Computed properties of Tl3Ga3S3Te2Se (P31m)

This crystal was built from InGaSSe (P3m1) by replacing 66.7% of the Se by Te in an ordered pattern, then replacing In by Tl.

Method
r2SCAN+D3(BJ): meta-GGA DFT (our DFT code), gave the structure
rVV10: plane-wave DFT (our DFT code), relaxed for itself
SevenNet-0+D3(BJ): machine-learned potential, relaxed for itself

Computing times, on virtual CPUs of a shared AMD EPYC server
Method | k-points | One run
r2SCAN+D3(BJ) (our DFT code) | 5×5×4 | 1.9 min on 1 CPU
r2SCAN+D3(BJ) (VASP) | 5×5×4 | not given
rVV10 (our DFT code) | 5×5×4 | 66 s on 1 CPU
r2SCAN (VASP) | 5×5×4 | not given
mTASK (VASP) | 5×5×4 | not given
Hartree-Fock (VASP) | 3×3×2 | not given
SevenNet-0+D3(BJ) | n/a | under 1 s on 1 CPU
One run is the wall time to compute the 12-atom cell from scratch, at fixed geometry with those k-points, plus any analysis of its bands, orbitals and charges, which differs between methods.

Spin-orbit coupling is left out of the properties listed below, though the crystal holds Te and Tl. The formation energy's elemental references include the S8 molecule.

Structure
data_Tl3Ga3S3Te2Se
_symmetry_space_group_name_H-M 'P31m'
_symmetry_Int_Tables_number 157
_cell_length_a 6.811
_cell_length_b 6.811
_cell_length_c 8.314
_cell_angle_alpha 90
_cell_angle_beta 90
_cell_angle_gamma 120
loop_
_atom_site_label
_atom_site_fract_x
_atom_site_fract_y
_atom_site_fract_z
S1 0 0.3328 0.5772
Ga1 0 0.6662 0.6838
Se1 0 0 0.169
Te1 0.3333 0.6667 0.2
Tl1 0 0.6692 0.998

Properties
Property | r2SCAN+D3(BJ) | rVV10 | SevenNet-0+D3(BJ)
Band gap (eV) | 0.00 | 0.18 | n/a
Formation energy (eV/atom) | −0.342 | −0.259 | −0.311
Volume per atom (Å³) | 27.83 | 29.01 | 26.76
Bulk modulus (GPa) | n/a | 27 | 25
Shear modulus (GPa) | n/a | 11 | 6

It has no band gap in r2SCAN+D3(BJ). Hartree-Fock typically makes a semiconductor's gap 5.9 eV too wide. Hartree-Fock in the program VASP disagrees on the band gap, giving 5.18 eV.

Stability
At 0 K, r2SCAN+D3(BJ) finds no imaginary vibration at the zone centre.